Relaxed structures: GaB5N4P2

Hydrostatic pressure was applied to GaB5N4P2. The atoms and the lattice relaxed at each pressure.

GaB5N4P2 (Cm), at 0.5 GPa, relaxed in PBE+D3(BJ) (VASP):
{"group": "Cm", "cell": {"a": 14.632, "b": 2.805, "c": 8.881, "beta": 127.27}, "sites": [["B", "2a", 0.0647, 0, 0.8969], ["B", "2a", 0.0898, 0.5, 0.4325], ["B", "2a", 0.2352, 0, 0.7321], ["B", "2a", 0.2482, 0.5, 0.2552], ["B", "2a", 0.4588, 0, 0.6075], ["Ga", "2a", 0.4115, 0.5, 0.0833], ["N", "2a", 0.0433, 0, 0.3392], ["N", "2a", 0.1874, 0.5, 0.6329], ["N", "2a", 0.3293, 0, 0.9283], ["N", "2a", 0.4947, 0.5, 0.6951], ["P", "2a", 0.0975, 0.5, 0.0479], ["P", "2a", 0.3396, 0, 0.3492]]}

GaB5N4P2 (Cm), at 1 GPa, relaxed in PBE+D3(BJ) (VASP):
{"group": "Cm", "cell": {"a": 14.35, "b": 2.803, "c": 8.763, "beta": 126.27}, "sites": [["B", "2a", 0.0408, 0.5, 0.3918], ["B", "2a", 0.2522, 0, 0.7429], ["B", "2a", 0.265, 0.5, 0.2688], ["B", "2a", 0.4102, 0, 0.5684], ["B", "2a", 0.4342, 0.5, 0.103], ["Ga", "2a", 0.089, 0, 0.9174], ["N", "2a", 0.005, 0, 0.3048], ["N", "2a", 0.1715, 0.5, 0.0725], ["N", "2a", 0.3127, 0, 0.3682], ["N", "2a", 0.4568, 0.5, 0.6615], ["P", "2a", 0.1607, 0.5, 0.6486], ["P", "2a", 0.4019, 0, 0.9522]]}

GaB5N4P2 (Cm), at 2 GPa, relaxed in PBE+D3(BJ) (VASP):
{"group": "Cm", "cell": {"a": 13.931, "b": 2.799, "c": 8.502, "beta": 124.18}, "sites": [["B", "2a", 0.0675, 0, 0.8964], ["B", "2a", 0.0902, 0.5, 0.4311], ["B", "2a", 0.2358, 0, 0.73], ["B", "2a", 0.2464, 0.5, 0.2607], ["B", "2a", 0.4577, 0, 0.6084], ["Ga", "2a", 0.4107, 0.5, 0.0822], ["N", "2a", 0.0432, 0, 0.3382], ["N", "2a", 0.1882, 0.5, 0.6304], ["N", "2a", 0.3287, 0, 0.926], ["N", "2a", 0.4938, 0.5, 0.6943], ["P", "2a", 0.1003, 0.5, 0.0481], ["P", "2a", 0.3374, 0, 0.3542]]}
